Relaxed structures: Al4P3As

In Al4P3As, one Al atom in 16 (site 3 of 4) was replaced by Ga, Ge or In. All runs used one cell of 32 atoms, in which the atoms and the lattice relaxed.

Ga substituting for Al (site 3 of 4) in Al4P3As (R3m), 1 in 16, relaxed in PBE (VASP):
{"group": "R3m", "cell": {"a": 7.867, "c": 38.525}, "sites": [["Al", "3a", 0, 0, 0.2506], ["Al", "3a", 0, 0, 0.5019], ["Al", "3a", 0, 0, 0.748], ["Al", "9b", 0.0001, 0.5001, 0.7481], ["Al", "9b", 0.0002, 0.5001, 0.2506], ["Al", "9b", 0.1667, 0.3334, 0.8353], ["Al", "9b", 0.1667, 0.3335, 0.3327], ["As", "3a", 0, 0, 0.4377], ["As", "9b", 0, 0.5, 0.4377], ["Ga", "3a", 0, 0, 0.9993], ["P", "3a", 0, 0, 0.1887], ["P", "3a", 0, 0, 0.6862], ["P", "3a", 0, 0, 0.9372], ["P", "9b", 0, 0.5, 0.9374], ["P", "9b", 0.1667, 0.3333, 0.522], ["P", "9b", 0.1671, 0.3342, 0.0196]]}

Ge substituting for Al (site 3 of 4) in Al4P3As (R3m), 1 in 16, relaxed in PBE (VASP):
{"group": "R3m", "cell": {"a": 7.878, "c": 38.477}, "sites": [["Al", "3a", 0, 0, 0.2505], ["Al", "3a", 0, 0, 0.5024], ["Al", "3a", 0, 0, 0.748], ["Al", "9b", 0, 0.5, 0.5021], ["Al", "9b", 0.0014, 0.5007, 0.2507], ["Al", "9b", 0.1669, 0.3337, 0.0817], ["Al", "9b", 0.1676, 0.3351, 0.3323], ["As", "3a", 0, 0, 0.4379], ["As", "9b", 0.0002, 0.5001, 0.4377], ["Ge", "3a", 0, 0, 0.9999], ["P", "3a", 0, 0, 0.1885], ["P", "3a", 0, 0, 0.686], ["P", "3a", 0, 0, 0.937], ["P", "9b", 0.0003, 0.5001, 0.9372], ["P", "9b", 0.167, 0.334, 0.5221], ["P", "9b", 0.1702, 0.3404, 0.0196]]}

In substituting for Al (site 3 of 4) in Al4P3As (R3m), 1 in 16, relaxed in PBE (VASP):
{"group": "R3m", "cell": {"a": 7.905, "c": 38.701}, "sites": [["Al", "3a", 0, 0, 0.252], ["Al", "3a", 0, 0, 0.4979], ["Al", "3a", 0, 0, 0.7494], ["Al", "9b", 0.0001, 0.5, 0.0006], ["Al", "9b", 0.0001, 0.5001, 0.4981], ["Al", "9b", 0.0024, 0.5012, 0.2511], ["Al", "9b", 0.1678, 0.3356, 0.0835], ["As", "3a", 0, 0, 0.5613], ["As", "9b", 0.1668, 0.3335, 0.8956], ["In", "3a", 0, 0, 0.0006], ["P", "3a", 0, 0, 0.0663], ["P", "3a", 0, 0, 0.3139], ["P", "3a", 0, 0, 0.8113], ["P", "9b", 0.0001, 0.5001, 0.0626], ["P", "9b", 0.0162, 0.5081, 0.3124], ["P", "9b", 0.1671, 0.3342, 0.1451]]}
